Relaxed structures: La2SnSe

In La2SnSe, every La atom was replaced by Sc, Y or Lu. Each began in the structure of La2SnSe, and the atoms and the lattice relaxed within its symmetry.

La2SnSe (R-3m), relaxed in r2SCAN (our DFT code):
{"group": "R-3m", "cell": {"a": 4.519, "c": 22.055}, "sites": [["La", "6c", 0, 0, 0.2484], ["Se", "3b", 0, 0, 0.5], ["Sn", "3a", 0, 0, 0]]}

La2SnSe (R-3m), relaxed in optB88-vdW (CP2K):
{"group": "R-3m", "cell": {"a": 4.507, "c": 22.222}, "sites": [["La", "6c", 0, 0, 0.2471], ["Se", "3b", 0, 0, 0.5], ["Sn", "3a", 0, 0, 0]]}

Sc2SnSe (R-3m), relaxed in LDA (GPAW):
{"group": "R-3m", "cell": {"a": 3.672, "c": 21.488}, "sites": [["Sc", "6c", 0, 0, 0.2392], ["Se", "3b", 0, 0, 0.5], ["Sn", "3a", 0, 0, 0]]}

Sc2SnSe (R-3m), relaxed in r2SCAN (our DFT code) (doubtful: it relaxed to a cell whose proportions differ from the given one's by over 8%):
{"group": "R-3m", "cell": {"a": 3.96, "c": 20.307}, "sites": [["Sc", "6c", 0, 0, 0.2466], ["Se", "3b", 0, 0, 0.5], ["Sn", "3a", 0, 0, 0]]}

Sc2SnSe (R-3m), relaxed in optB88-vdW (CP2K) (doubtful: it relaxed to a cell whose proportions differ from the given one's by over 8%):
{"group": "R-3m", "cell": {"a": 3.955, "c": 20.528}, "sites": [["Sc", "6c", 0, 0, 0.2453], ["Se", "3b", 0, 0, 0.5], ["Sn", "3a", 0, 0, 0]]}

Y2SnSe (R-3m), relaxed in LDA (GPAW):
{"group": "R-3m", "cell": {"a": 4.105, "c": 20.673}, "sites": [["Se", "3b", 0, 0, 0.5], ["Sn", "3a", 0, 0, 0], ["Y", "6c", 0, 0, 0.2462]]}

Y2SnSe (R-3m), relaxed in r2SCAN (our DFT code):
{"group": "R-3m", "cell": {"a": 4.246, "c": 21.021}, "sites": [["Se", "3b", 0, 0, 0.5], ["Sn", "3a", 0, 0, 0], ["Y", "6c", 0, 0, 0.2489]]}

Y2SnSe (R-3m), relaxed in optB88-vdW (CP2K):
{"group": "R-3m", "cell": {"a": 4.232, "c": 21.142}, "sites": [["Se", "3b", 0, 0, 0.5], ["Sn", "3a", 0, 0, 0], ["Y", "6c", 0, 0, 0.2477]]}

Lu2SnSe (R-3m), relaxed in LDA (GPAW):
{"group": "R-3m", "cell": {"a": 4.008, "c": 20.269}, "sites": [["Lu", "6c", 0, 0, 0.2463], ["Se", "3b", 0, 0, 0.5], ["Sn", "3a", 0, 0, 0]]}

Lu2SnSe (R-3m), held on the lattice of La2SnSe, relaxed in PBEsol (our DFT code):
{"group": "R-3m", "cell": {"a": 4.427, "c": 21.736}, "sites": [["Lu", "6c", 0, 0, 0.2532], ["Se", "3b", 0, 0, 0.5], ["Sn", "3a", 0, 0, 0]]}

Lu2SnSe (R-3m), held on the lattice of La2SnSe, relaxed in LDA (GPAW):
{"group": "R-3m", "cell": {"a": 4.392, "c": 21.531}, "sites": [["Lu", "6c", 0, 0, 0.253], ["Se", "3b", 0, 0, 0.5], ["Sn", "3a", 0, 0, 0]]}

Lu2SnSe (R-3m), held on the lattice of La2SnSe, relaxed in r2SCAN (our DFT code):
{"group": "R-3m", "cell": {"a": 4.519, "c": 22.055}, "sites": [["Lu", "6c", 0, 0, 0.2555], ["Se", "3b", 0, 0, 0.5], ["Sn", "3a", 0, 0, 0]]}

Lu2SnSe (R-3m), held on the lattice of La2SnSe, relaxed in optB88-vdW (CP2K):
{"group": "R-3m", "cell": {"a": 4.507, "c": 22.222}, "sites": [["Lu", "6c", 0, 0, 0.2549], ["Se", "3b", 0, 0, 0.5], ["Sn", "3a", 0, 0, 0]]}
